Relaxed structures: Ta2Nb3MoC6

In Ta2Nb3MoC6, every Nb atom was replaced by V or Zr. Each began in the structure of Ta2Nb3MoC6, and the atoms and the lattice relaxed within its symmetry.

Ta2V3MoC6 (P3m1), held on the lattice of Ta2Nb3MoC6, relaxed in PBEsol:
{"group": "P3m1", "cell": {"a": 3.133, "c": 15.302}, "sites": [["C", "1a", 0, 0, 0.0901], ["C", "1a", 0, 0, 0.5855], ["C", "1b", "1/3", "2/3", 0.2508], ["C", "1b", "1/3", "2/3", 0.7456], ["C", "1c", "2/3", "1/3", 0.411], ["C", "1c", "2/3", "1/3", 0.9171], ["Mo", "1a", 0, 0, 0.8337], ["Ta", "1b", "1/3", "2/3", 0.003], ["Ta", "1b", "1/3", "2/3", 0.4992], ["V", "1a", 0, 0, 0.326], ["V", "1c", "2/3", "1/3", 0.1751], ["V", "1c", "2/3", "1/3", 0.663]]}
